SnGeSb8S14 (P2/m)

This crystal was derived from SnGeSb8Te14 (P2/m; itself made from GeBi4Te7 by substitution) by replacing Te by S.

The geometry is from rev-vdW-DF2 (VASP, 500 eV cutoff) under symmetry constraints.

Computing times, on virtual CPUs of a shared server
Method | k-points | One run
rev-vdW-DF2 (VASP) | 3×5×1 | 3.4 min on 6 CPUs
One run is the wall time to compute the 24-atom cell from scratch, at fixed geometry with those k-points, plus any analysis of its bands, orbitals and charges, which differs between methods.

The formation energy's elemental references include the S8 molecule.

Band gap (eV): rev-vdW-DF2 gives 0.28
Formation energy (eV/atom): rev-vdW-DF2 gives −0.372
Volume per atom (Å³): rev-vdW-DF2 gives 23.89

The rev-vdW-DF2 gap is so narrow that the bands may be crossed or inverted. Local-orbital LDA in the program CP2K disagrees on the band gap, giving 0.00 eV.

The crystal is monoclinic (P2/m). Its primitive cell in POSCAR format:
SnGeSb8S14
1.0
6.8056 0 0.0122
0 3.9156 0
0.0379 0 21.518
Ge Sn Sb S
1 1 8 14
Direct
0 0 0
0.5 0.5 0
0.1622 0.5 0.84
0.3343 0 0.4163
0.1656 0.5 0.5838
0.3316 0 0.1619
0.6684 0 0.8381
0.8344 0.5 0.4162
0.6657 0 0.5837
0.8378 0.5 0.16
0.3209 0 0.9232
0 0 0.5
0.9943 0 0.7725
0.0057 0 0.2275
0.1546 0.5 0.0747
0.1675 0.5 0.3494
0.332 0 0.6511
0.8454 0.5 0.9253
0.5 0.5 0.5
0.5061 0.5 0.7729
0.4939 0.5 0.2271
0.6791 0 0.0768
0.668 0 0.3489
0.8325 0.5 0.6506

Sn has 6 S at 2.84 Å; Ge has 6 S at 2.73 to 2.75 Å; Sb has 6 S at 2.62 to 2.99 Å.